Relaxed structures: ZrMoSe2Te2

The amount of Sb in ZrMoSe2Te2 was varied, by putting it in place of one Se atom (next to 3 Zr) in cells of 24 and 12 atoms. In each cell the atoms and the lattice relaxed.

ZrMoSe2Te2 (P3m1), relaxed in rev-vdW-DF2 (VASP):
{"group": "P3m1", "cell": {"a": 3.571, "c": 13.578}, "sites": [["Mo", "1a", 0, 0, 0.2447], ["Se", "1a", 0, 0, 0.6164], ["Se", "1b", "1/3", "2/3", 0.1294], ["Te", "1a", 0, 0, 0.8915], ["Te", "1b", "1/3", "2/3", 0.3788], ["Zr", "1b", "1/3", "2/3", 0.7393]]}

Sb substituting for Se (next to 3 Zr) in ZrMoSe2Te2 (P3m1), 12.5% Sb, relaxed in rev-vdW-DF2 (VASP):
{"group": "P3m1", "cell": {"a": 7.073, "c": 13.819}, "sites": [["Mo", "1a", 0, 0, 0.2446], ["Mo", "3d", 0.5004, 0.0007, 0.2442], ["Sb", "1a", 0, 0, 0.595], ["Se", "1c", "2/3", "1/3", 0.1298], ["Se", "3d", 0.1666, 0.3333, 0.13], ["Se", "3d", 0.5, 0.0001, 0.6178], ["Te", "1a", 0, 0, 0.8956], ["Te", "1c", "2/3", "1/3", 0.3775], ["Te", "3d", 0.167, 0.334, 0.3767], ["Te", "3d", 0.5005, 0.001, 0.8939], ["Zr", "1c", "2/3", "1/3", 0.7389], ["Zr", "3d", 0.1678, 0.3355, 0.7435]]}

Sb substituting for Se (next to 3 Zr) in ZrMoSe2Te2 (P3m1), 25% Sb, relaxed in rev-vdW-DF2 (VASP):
12
Lattice="3.5094 0 0 -1.7547 3.0392 0 0 0 28.0822" pbc="T T T"
Se 0 0 1.655
Mo 1.755 1.013 3.244
Te 0 0 5.087
Sb 1.755 1.013 8.454
Zr 0 0 10.738
Te 1.755 1.013 12.792
Se 0 0 16.009
Mo 1.755 1.013 17.595
Te 0 0 19.438
Se 1.755 1.013 22.657
Zr 0 0 24.353
Te 1.755 1.013 26.471
